Relaxed structures: HfSn2Se6

A uniaxial stress strained HfSn2Se6 along [11-20]. Positive strain is tensile. Indices refer to the conventional cell of the ordered crystal (R-3). On the hexagonal axes of the simpler crystal in which Sn and Hf aren't told apart, [11-20] is of the type <10-10>. The atoms and the rest of the lattice relaxed, so that the only stress is the imposed one.

HfSn2Se6 (R-3), relaxed in BEEF-vdW (VASP):
{"group": "R-3", "cell": {"a": 6.722, "c": 20.347}, "sites": [["Hf", "3a", 0, 0, 0], ["Se", "18f", 0.0004, 0.3293, 0.9218], ["Sn", "6c", 0, 0, 0.3334]]}

HfSn2Se6 (R-3), relaxed in HSE06+D3(BJ) (our DFT code):
{"group": "R-3", "cell": {"a": 6.53, "c": 18.067}, "sites": [["Hf", "3a", 0, 0, 0], ["Se", "18f", 0.0007, 0.3351, 0.4202], ["Sn", "6c", 0, 0, 0.334]]}

HfSn2Se6 (R-3), relaxed in rev-vdW-DF2 (CP2K):
{"group": "R-3", "cell": {"a": 6.726, "c": 18.271}, "sites": [["Hf", "3a", 0, 0, 0], ["Se", "18f", 0.0013, 0.6761, 0.9125], ["Sn", "6c", 0, 0, 0.3337]]}

HfSn2Se6 (R-3), +1.2% uniaxial strain along [11-20], relaxed in r2SCAN+D3(BJ) (our DFT code):
{"group": "P-1", "cell": {"a": 6.614, "b": 6.615, "c": 7.314, "alpha": 63.28, "beta": 63.38, "gamma": 60.74}, "sites": [["Hf", "1a", 0, 0, 0], ["Se", "2i", 0.0823, 0.7521, 0.7497], ["Se", "2i", 0.2483, 0.5841, 0.2498], ["Se", "2i", 0.416, 0.0825, 0.7496], ["Sn", "2i", 0.3335, 0.3335, 0.999]]}

HfSn2Se6 (R-3), +1.2% uniaxial strain along [11-20], relaxed in rVV10 (our DFT code):
{"group": "P-1", "cell": {"a": 6.796, "b": 6.796, "c": 7.192, "alpha": 61.96, "beta": 62.04, "gamma": 60.71}, "sites": [["Hf", "1a", 0, 0, 0], ["Se", "2i", 0.0862, 0.7623, 0.7368], ["Se", "2i", 0.2375, 0.5857, 0.2629], ["Se", "2i", 0.4149, 0.0863, 0.7366], ["Sn", "2i", 0.3336, 0.3337, 0.9986]]}

HfSn2Se6 (R-3), +1.2% uniaxial strain along [11-20], relaxed in BEEF-vdW (VASP):
{"group": "P-1", "cell": {"a": 6.725, "b": 6.726, "c": 7.788, "alpha": 64.65, "beta": 64.59, "gamma": 60.76}, "sites": [["Hf", "1a", 0, 0, 0], ["Se", "2i", 0.0782, 0.4072, 0.7653], ["Se", "2i", 0.2505, 0.9223, 0.2347], ["Se", "2i", 0.4073, 0.749, 0.7658], ["Sn", "2i", 0.3332, 0.3332, 0.9999]]}

HfSn2Se6 (R-3), +1.2% uniaxial strain along [11-20], relaxed in HSE06+D3(BJ) (our DFT code):
{"group": "P-1", "cell": {"a": 6.535, "b": 6.535, "c": 7.082, "alpha": 62.68, "beta": 62.81, "gamma": 60.75}, "sites": [["Hf", "1a", 0, 0, 0], ["Se", "2i", 0.0851, 0.7546, 0.7395], ["Se", "2i", 0.2458, 0.5792, 0.2599], ["Se", "2i", 0.4209, 0.0852, 0.7394], ["Sn", "2i", 0.3337, 0.3338, 0.9981]]}

HfSn2Se6 (R-3), +1.2% uniaxial strain along [11-20], relaxed in rev-vdW-DF2 (CP2K):
{"group": "P-1", "cell": {"a": 6.736, "b": 6.736, "c": 7.183, "alpha": 62.31, "beta": 62.17, "gamma": 60.71}, "sites": [["Hf", "1a", 0, 0, 0], ["Se", "2i", 0.0866, 0.4125, 0.7368], ["Se", "2i", 0.2357, 0.9138, 0.263], ["Se", "2i", 0.4123, 0.7642, 0.7373], ["Sn", "2i", 0.3335, 0.3335, 0.999]]}

HfSn2Se6 (R-3), +2.4% uniaxial strain along [11-20], relaxed in r2SCAN+D3(BJ) (our DFT code):
{"group": "P-1", "cell": {"a": 6.62, "b": 6.62, "c": 7.293, "alpha": 63.49, "beta": 63.35, "gamma": 61.49}, "sites": [["Hf", "1a", 0, 0, 0], ["Se", "2i", 0.0824, 0.4159, 0.7498], ["Se", "2i", 0.248, 0.9178, 0.2501], ["Se", "2i", 0.4156, 0.7515, 0.751], ["Sn", "2i", 0.3333, 0.3333, 0.9989]]}

HfSn2Se6 (R-3), +2.4% uniaxial strain along [11-20], relaxed in rVV10 (our DFT code):
{"group": "P-1", "cell": {"a": 6.807, "b": 6.807, "c": 7.154, "alpha": 61.92, "beta": 62.06, "gamma": 61.4}, "sites": [["Hf", "1a", 0, 0, 0], ["Se", "2i", 0.0863, 0.7627, 0.7363], ["Se", "2i", 0.2366, 0.5863, 0.2631], ["Se", "2i", 0.4148, 0.0865, 0.7359], ["Sn", "2i", 0.3336, 0.3336, 0.9986]]}

HfSn2Se6 (R-3), +2.4% uniaxial strain along [11-20], relaxed in BEEF-vdW (VASP):
{"group": "P-1", "cell": {"a": 6.732, "b": 6.732, "c": 7.763, "alpha": 64.64, "beta": 64.73, "gamma": 61.5}, "sites": [["Hf", "1a", 0, 0, 0], ["Se", "2i", 0.0775, 0.7499, 0.7653], ["Se", "2i", 0.251, 0.5927, 0.2337], ["Se", "2i", 0.4071, 0.0785, 0.7653], ["Sn", "2i", 0.333, 0.3331, 0.9998]]}

HfSn2Se6 (R-3), +2.4% uniaxial strain along [11-20], relaxed in HSE06+D3(BJ) (our DFT code):
{"group": "P-1", "cell": {"a": 6.54, "b": 6.541, "c": 7.057, "alpha": 62.72, "beta": 62.93, "gamma": 61.49}, "sites": [["Hf", "1a", 0, 0, 0], ["Se", "2i", 0.0852, 0.7546, 0.7395], ["Se", "2i", 0.2461, 0.5794, 0.2593], ["Se", "2i", 0.4209, 0.0853, 0.7393], ["Sn", "2i", 0.3335, 0.3336, 0.9982]]}

HfSn2Se6 (R-3), +2.4% uniaxial strain along [11-20], relaxed in rev-vdW-DF2 (CP2K):
{"group": "P-1", "cell": {"a": 6.747, "b": 6.747, "c": 7.143, "alpha": 62.08, "beta": 62.35, "gamma": 61.39}, "sites": [["Hf", "1a", 0, 0, 0], ["Se", "2i", 0.0862, 0.7649, 0.7364], ["Se", "2i", 0.2351, 0.5881, 0.2631], ["Se", "2i", 0.4123, 0.0871, 0.736], ["Sn", "2i", 0.3334, 0.3335, 0.999]]}

HfSn2Se6 (R-3), +3.6% uniaxial strain along [11-20], relaxed in r2SCAN+D3(BJ) (our DFT code):
{"group": "P-1", "cell": {"a": 6.628, "b": 6.628, "c": 7.267, "alpha": 63.57, "beta": 63.41, "gamma": 62.2}, "sites": [["Hf", "1a", 0, 0, 0], ["Se", "2i", 0.0825, 0.4159, 0.7497], ["Se", "2i", 0.2478, 0.9178, 0.2501], ["Se", "2i", 0.4154, 0.7514, 0.7515], ["Sn", "2i", 0.3332, 0.3331, 0.9989]]}

HfSn2Se6 (R-3), +3.6% uniaxial strain along [11-20], relaxed in rVV10 (our DFT code):
{"group": "P-1", "cell": {"a": 6.82, "b": 6.82, "c": 7.118, "alpha": 61.86, "beta": 62.06, "gamma": 62.07}, "sites": [["Hf", "1a", 0, 0, 0], ["Se", "2i", 0.0865, 0.7632, 0.7358], ["Se", "2i", 0.2356, 0.587, 0.2634], ["Se", "2i", 0.4148, 0.0868, 0.7351], ["Sn", "2i", 0.3335, 0.3335, 0.9985]]}

HfSn2Se6 (R-3), +3.6% uniaxial strain along [11-20], relaxed in BEEF-vdW (VASP):
{"group": "P-1", "cell": {"a": 6.739, "b": 6.74, "c": 7.738, "alpha": 64.72, "beta": 64.79, "gamma": 62.22}, "sites": [["Hf", "1a", 0, 0, 0], ["Se", "2i", 0.0774, 0.7502, 0.7653], ["Se", "2i", 0.251, 0.593, 0.2332], ["Se", "2i", 0.4069, 0.0786, 0.7653], ["Sn", "2i", 0.3329, 0.3329, 0.9998]]}

HfSn2Se6 (R-3), +3.6% uniaxial strain along [11-20], relaxed in HSE06+D3(BJ) (our DFT code):
{"group": "P-1", "cell": {"a": 6.549, "b": 6.549, "c": 7.032, "alpha": 63.03, "beta": 62.73, "gamma": 62.2}, "sites": [["Hf", "1a", 0, 0, 0], ["Se", "2i", 0.0854, 0.4208, 0.7392], ["Se", "2i", 0.2452, 0.9148, 0.2605], ["Se", "2i", 0.4205, 0.7538, 0.7413], ["Sn", "2i", 0.3334, 0.3333, 0.9982]]}

HfSn2Se6 (R-3), +3.6% uniaxial strain along [11-20], relaxed in rev-vdW-DF2 (CP2K):
{"group": "P-1", "cell": {"a": 6.76, "b": 6.76, "c": 7.103, "alpha": 61.97, "beta": 62.37, "gamma": 62.05}, "sites": [["Hf", "1a", 0, 0, 0], ["Se", "2i", 0.0863, 0.7657, 0.7357], ["Se", "2i", 0.2342, 0.5885, 0.2636], ["Se", "2i", 0.4121, 0.0875, 0.7352], ["Sn", "2i", 0.3334, 0.3334, 0.9989]]}

HfSn2Se6 (R-3), +3.6% uniaxial strain along [11-20], other dimensions held, relaxed in r2SCAN+D3(BJ) (our DFT code):
{"group": "P-1", "cell": {"a": 6.67, "b": 6.67, "c": 7.342, "alpha": 63.51, "beta": 63.51, "gamma": 61.77}, "sites": [["Hf", "1a", 0, 0, 0], ["Se", "2i", 0.0814, 0.7504, 0.7535], ["Se", "2i", 0.2495, 0.5861, 0.2452], ["Se", "2i", 0.4149, 0.0811, 0.7534], ["Sn", "2i", 0.3332, 0.3332, 0.9991]]}

HfSn2Se6 (R-3), +3.6% uniaxial strain along [11-20], other dimensions held, relaxed in rVV10 (our DFT code):
{"group": "P-1", "cell": {"a": 6.849, "b": 6.849, "c": 7.228, "alpha": 62.27, "beta": 62.27, "gamma": 61.77}, "sites": [["Hf", "1a", 0, 0, 0], ["Se", "2i", 0.0852, 0.7608, 0.7409], ["Se", "2i", 0.2377, 0.5888, 0.2583], ["Se", "2i", 0.4133, 0.0848, 0.7405], ["Sn", "2i", 0.3334, 0.3334, 0.9988]]}

HfSn2Se6 (R-3), +3.6% uniaxial strain along [11-20], other dimensions held, relaxed in BEEF-vdW (VASP):
{"group": "P-1", "cell": {"a": 6.783, "b": 6.783, "c": 7.812, "alpha": 64.77, "beta": 64.77, "gamma": 61.77}, "sites": [["Hf", "1a", 0, 0, 0], ["Se", "2i", 0.0763, 0.7488, 0.7687], ["Se", "2i", 0.252, 0.5943, 0.2301], ["Se", "2i", 0.4057, 0.0773, 0.7687], ["Sn", "2i", 0.3329, 0.333, 0.9998]]}

HfSn2Se6 (R-3), +3.6% uniaxial strain along [11-20], other dimensions held, relaxed in HSE06+D3(BJ) (our DFT code):
{"group": "P-1", "cell": {"a": 6.59, "b": 6.59, "c": 7.106, "alpha": 62.91, "beta": 62.91, "gamma": 61.77}, "sites": [["Hf", "1a", 0, 0, 0], ["Se", "2i", 0.0847, 0.7526, 0.7432], ["Se", "2i", 0.247, 0.5815, 0.2553], ["Se", "2i", 0.4201, 0.0838, 0.7429], ["Sn", "2i", 0.3333, 0.3334, 0.9985]]}

HfSn2Se6 (R-3), +3.6% uniaxial strain along [11-20], other dimensions held, relaxed in rev-vdW-DF2 (CP2K):
{"group": "P-1", "cell": {"a": 6.788, "b": 6.788, "c": 7.223, "alpha": 62.52, "beta": 62.52, "gamma": 61.77}, "sites": [["Hf", "1a", 0, 0, 0], ["Se", "2i", 0.0854, 0.7625, 0.7412], ["Se", "2i", 0.2359, 0.591, 0.258], ["Se", "2i", 0.4111, 0.0849, 0.7409], ["Sn", "2i", 0.3333, 0.3334, 0.9992]]}
